Computed properties of ZrMoS4 (Pmmn)

The starting structure is that of MoS2 (P6_3/mmc), with 1/2 of the Mo replaced by Zr in one ordered arrangement.

Method
GPAW relaxed the cell in PBE+D3(BJ), with GPAW's PBE PAW data sets, plane waves to 550 eV, Gaussian smearing of 0.1 eV, D3(BJ) dispersion.

Computing times, on virtual CPUs of a shared server
Method | k-points | One run
PBE+D3(BJ) (GPAW) | 10×3×6 | 2.3 min on 8 CPUs
One run is the wall time to compute the 12-atom cell from scratch, at fixed geometry with those k-points, plus any analysis of its bands, orbitals and charges, which differs between methods.

The density of states is a broadened average over interpolated bands, and can be 20% or more from the value at the Fermi level itself. The formation energy's elemental references include the S8 molecule. The k-mesh alone can make changes of about 3% in the density of states, so its trend here is hardly resolved.

Properties
Property | PBE+D3(BJ)
Formation energy (eV/atom) | −1.149
Volume per atom (Å³) | 18.98
Density of states within 0.4 eV of E_F (states/eV per atom) | 0.57

It has no band gap in PBE+D3(BJ), and the states at the Fermi level are mainly Mo d and S p.

Structure
Orthorhombic, Pmmn (No. 59, origin choice 1), with a = 3.316 Å, b = 11.732 Å, c = 5.856 Å
S 4e (0, 0.1357, 0.101), 4e (0, 0.3701, 0.433)
Zr 2b (0, 1/2, 0.073)
Mo 2a (0, 0, 0.416)